Relaxed structures: PbZrS3

In PbZrS3, a fraction x of the S atoms was replaced by Se. Every composition used one cell of 10 atoms with 6 of these sites, and the atoms and the lattice relaxed.

PbZrS3 (Cm), relaxed in rev-vdW-DF2 (VASP):
{"group": "Cm", "cell": {"a": 6.473, "b": 3.738, "c": 10.417, "beta": 101.97}, "sites": [["Pb", "2a", 0.4095, 0, 0.2286], ["S", "2a", 0.2192, 0, 0.6577], ["S", "2a", 0.2939, 0.5, 0.3815], ["S", "2a", 0.4794, 0.5, 0.938], ["Zr", "2a", 0.098, 0.5, 0.7942]]}

PbZrSe2S (Cm), relaxed in rev-vdW-DF2 (VASP):
{"group": "Cm", "cell": {"a": 6.628, "b": 3.827, "c": 10.7, "beta": 101.94}, "sites": [["Pb", "2a", 0.408, 0, 0.2234], ["S", "2a", 0.2204, 0, 0.6615], ["Se", "2a", 0.2949, 0.5, 0.3837], ["Se", "2a", 0.4811, 0.5, 0.9435], ["Zr", "2a", 0.0956, 0.5, 0.7879]]}

PbZrSe3 (Cm), relaxed in rev-vdW-DF2 (VASP):
{"group": "Cm", "cell": {"a": 6.696, "b": 3.868, "c": 10.725, "beta": 102.1}, "sites": [["Pb", "2a", 0.0927, 0.5, 0.7787], ["Se", "2a", 0.0169, 0, 0.0505], ["Se", "2a", 0.2062, 0, 0.6204], ["Se", "2a", 0.2832, 0.5, 0.3481], ["Zr", "2a", 0.4011, 0, 0.2023]]}
